Relaxed structures: Sr3Zn11

One point defect at a time was put into Sr3Zn11: Zn vacancy (site 3 of 4); O interstitial. The perfect cell has 28 atoms. Its lattice was held, and the atoms relaxed.

Sr3Zn11 (C2/m), relaxed in r2SCAN:
{"group": "C2/m", "cell": {"a": 14.145, "b": 9.239, "c": 4.457, "beta": 108.37}, "sites": [["Sr", "2a", 0, 0, 0], ["Sr", "4i", 0.2038, 0.5, 0.7039], ["Zn", "2b", 0, 0.5, 0], ["Zn", "4h", 0, 0.3104, 0.5], ["Zn", "8j", 0.1277, 0.2871, 0.1276], ["Zn", "8j", 0.1612, 0.1479, 0.6613]]}

Sr3Zn11 (C2/m), relaxed in PBEsol:
{"group": "C2/m", "cell": {"a": 13.997, "b": 9.116, "c": 4.431, "beta": 108.46}, "sites": [["Sr", "2a", 0, 0, 0], ["Sr", "4i", 0.2038, 0.5, 0.7039], ["Zn", "2b", 0, 0.5, 0], ["Zn", "4h", 0, 0.3129, 0.5], ["Zn", "8j", 0.1296, 0.2878, 0.1295], ["Zn", "8j", 0.1621, 0.1473, 0.6623]]}

A neutral Zn vacancy (site 3 of 4) in Sr3Zn11 (C2/m), 28-atom cell, relaxed in r2SCAN:
27
Lattice="2.2284 4.6196 -6.7122 2.2284 -4.6196 -6.7122 -8.9136 0 0" pbc="T T T"
Sr -4.373 -0.005 -13.403
Zn 2.209 -1.399 -11.274
Zn -2.21 -1.416 -11.217
Zn 2.334 1.343 -11.247
Zn -2.319 1.389 -11.191
Sr 0 0.027 -9.45
Sr -4.463 -0.012 -9.407
Zn -2.224 -1.962 -8.537
Zn 2.22 -2.008 -8.506
Zn 2.21 1.989 -8.456
Zn -2.226 2.051 -8.369
Zn -4.53 -1.798 -6.774
Zn -2.236 -0.08 -6.781
Zn 2.242 0.001 -6.765
Zn 0.07 -1.74 -6.741
Zn 0.02 1.668 -6.652
Zn -4.466 1.797 -6.716
Sr -2.277 -4.336 -6.574
Zn -2.221 1.993 -5.179
Zn -6.686 -1.895 -5.008
Zn -6.697 1.891 -4.948
Sr -4.323 -0.086 -4.033
Sr -0.145 -0.119 -3.988
Zn -6.687 1.329 -2.271
Zn -6.666 -1.348 -2.204
Zn -2.231 1.358 -2.118
Zn -2.264 -1.286 -1.874

A neutral Zn vacancy (site 3 of 4) in Sr3Zn11 (C2/m), 28-atom cell, relaxed in PBEsol:
27
Lattice="2.2156 4.5581 -6.6386 2.2156 -4.5581 -6.6386 -8.8626 0 0" pbc="T T T"
Sr -4.357 0.008 -13.256
Zn -2.201 -1.38 -11.098
Zn 2.201 -1.372 -11.145
Zn 2.297 1.328 -11.121
Zn -2.283 1.364 -11.069
Sr 0.001 0.028 -9.351
Sr -4.438 -0.006 -9.314
Zn -2.217 -1.933 -8.463
Zn 2.211 -1.97 -8.431
Zn 2.202 1.961 -8.374
Zn -2.217 2.006 -8.284
Zn -4.492 -1.756 -6.695
Zn 0.063 -1.695 -6.669
Zn -2.227 -0.091 -6.681
Zn -6.628 -0.001 -6.693
Zn 0.011 1.614 -6.578
Zn -4.437 1.748 -6.641
Sr -2.259 -4.293 -6.516
Zn -2.209 1.966 -5.069
Zn -6.647 -1.862 -4.921
Zn -6.657 1.864 -4.885
Sr -4.299 -0.086 -3.983
Sr -0.142 -0.117 -3.936
Zn -6.629 -1.325 -2.185
Zn -6.649 1.306 -2.249
Zn -2.219 1.349 -2.129
Zn -2.249 -1.272 -1.868

A neutral O interstitial in Sr3Zn11 (C2/m), 28-atom cell, relaxed in r2SCAN:
29
Lattice="2.2284 4.6196 -6.7122 2.2284 -4.6196 -6.7122 -8.9136 0 0" pbc="T T T"
Sr -4.217 -0.004 -13.346
Sr -0.323 -0.004 -13.261
O -2.33 -0.004 -11.645
Zn 2.228 -1.35 -11.346
Zn 2.228 1.341 -11.346
Sr -4.299 -0.004 -9.688
Sr -0.128 -0.004 -9.612
Zn 2.219 -1.958 -8.549
Zn 2.219 1.949 -8.549
Zn -2.212 -2.074 -8.4
Zn -2.212 2.065 -8.4
Zn -2.196 -0.004 -6.884
Zn 2.176 -0.004 -6.881
Zn 0.011 -1.713 -6.765
Zn -4.475 -1.502 -6.826
Zn -4.475 1.493 -6.826
Zn 0.011 1.704 -6.765
Zn -6.763 -1.814 -5.087
Zn -2.155 -1.848 -5.12
Zn -6.763 1.805 -5.087
Zn -2.155 1.839 -5.12
Zn -4.456 -2.752 -4.514
Zn -4.456 2.743 -4.514
Sr -4.439 -0.004 -3.896
Sr -0.019 -0.004 -3.917
Zn -6.689 -1.407 -2.195
Zn -6.689 1.398 -2.195
Zn -2.221 -1.304 -2.054
Zn -2.221 1.295 -2.054

A neutral O interstitial in Sr3Zn11 (C2/m), 28-atom cell, relaxed in PBEsol:
29
Lattice="2.2156 4.5581 -6.6386 2.2156 -4.5581 -6.6386 -8.8626 0 0" pbc="T T T"
Sr -4.221 -0.004 -13.217
Sr -0.315 -0.004 -13.121
O -2.342 -0.004 -11.599
Zn 2.216 -1.327 -11.204
Zn 2.216 1.318 -11.204
Sr -4.281 -0.004 -9.575
Sr -0.111 -0.004 -9.486
Zn 2.215 -1.924 -8.478
Zn 2.215 1.915 -8.478
Zn -2.202 -2.038 -8.325
Zn -2.202 2.029 -8.325
Zn -2.179 -0.004 -6.789
Zn 2.158 -0.004 -6.803
Zn 0.005 -1.687 -6.688
Zn -4.446 -1.482 -6.743
Zn -4.446 1.474 -6.743
Zn 0.005 1.678 -6.688
Zn -6.72 -1.791 -5.008
Zn -2.141 -1.822 -5.008
Zn -6.72 1.782 -5.008
Zn -2.141 1.813 -5.008
Zn -4.429 -2.727 -4.438
Zn -4.429 2.718 -4.438
Sr -4.417 -0.004 -3.856
Sr -0.009 -0.004 -3.882
Zn -6.65 -1.378 -2.185
Zn -6.65 1.369 -2.185
Zn -2.204 -1.299 -2.078
Zn -2.204 1.29 -2.078
